Relaxed structures: BaIrRhO6

One point defect at a time was put into BaIrRhO6: Rh interstitial; Li interstitial. The perfect cell has 27 atoms. Its lattice was held, and the atoms relaxed.

A neutral Rh interstitial in BaIrRhO6 (P312), 27-atom cell, relaxed in r2SCAN (VASP):
{"group": "R32", "cell": {"a": 9.162, "c": 16.665}, "sites": [["Ba", "3a", 0, 0, 0], ["Ba", "6c", 0, 0, 0.3133], ["Ir", "9e", 0, 0.6616, 0.5], ["O", "18f", 0.0613, 0.5289, 0.4315], ["O", "18f", 0.0855, 0.5452, 0.7764], ["O", "18f", 0.1091, 0.8878, 0.4389], ["Rh", "3b", 0, 0, 0.5], ["Rh", "9e", 0, 0.3341, 0.5]]}

A neutral Rh interstitial in BaIrRhO6 (P312), 27-atom cell, relaxed in PBEsol (VASP):
{"group": "R32", "cell": {"a": 9.14, "c": 16.416}, "sites": [["Ba", "3a", 0, 0, 0], ["Ba", "6c", 0, 0, 0.3125], ["Ir", "9e", 0, 0.6622, 0.5], ["O", "18f", 0.062, 0.5291, 0.4312], ["O", "18f", 0.0859, 0.5448, 0.7756], ["O", "18f", 0.109, 0.8883, 0.4389], ["Rh", "3b", 0, 0, 0.5], ["Rh", "9e", 0, 0.3341, 0.5]]}

A neutral Li interstitial in BaIrRhO6 (P312), 27-atom cell, relaxed in r2SCAN (VASP):
{"group": "R32", "cell": {"a": 9.162, "c": 16.665}, "sites": [["Ba", "3a", 0, 0, 0], ["Ba", "6c", 0, 0, 0.3214], ["Ir", "9e", 0, 0.6651, 0.5], ["Li", "3b", 0, 0, 0.5], ["O", "18f", 0.0614, 0.531, 0.4328], ["O", "18f", 0.0802, 0.542, 0.774], ["O", "18f", 0.0937, 0.5481, 0.1037], ["Rh", "9e", 0, 0.3324, 0.5]]}

A neutral Li interstitial in BaIrRhO6 (P312), 27-atom cell, relaxed in PBEsol (VASP):
{"group": "R32", "cell": {"a": 9.14, "c": 16.416}, "sites": [["Ba", "3a", 0, 0, 0], ["Ba", "6c", 0, 0, 0.3209], ["Ir", "9e", 0, 0.6661, 0.5], ["Li", "3b", 0, 0, 0.5], ["O", "18f", 0.0633, 0.532, 0.4329], ["O", "18f", 0.0789, 0.5408, 0.7724], ["O", "18f", 0.0948, 0.5483, 0.1034], ["Rh", "9e", 0, 0.3326, 0.5]]}
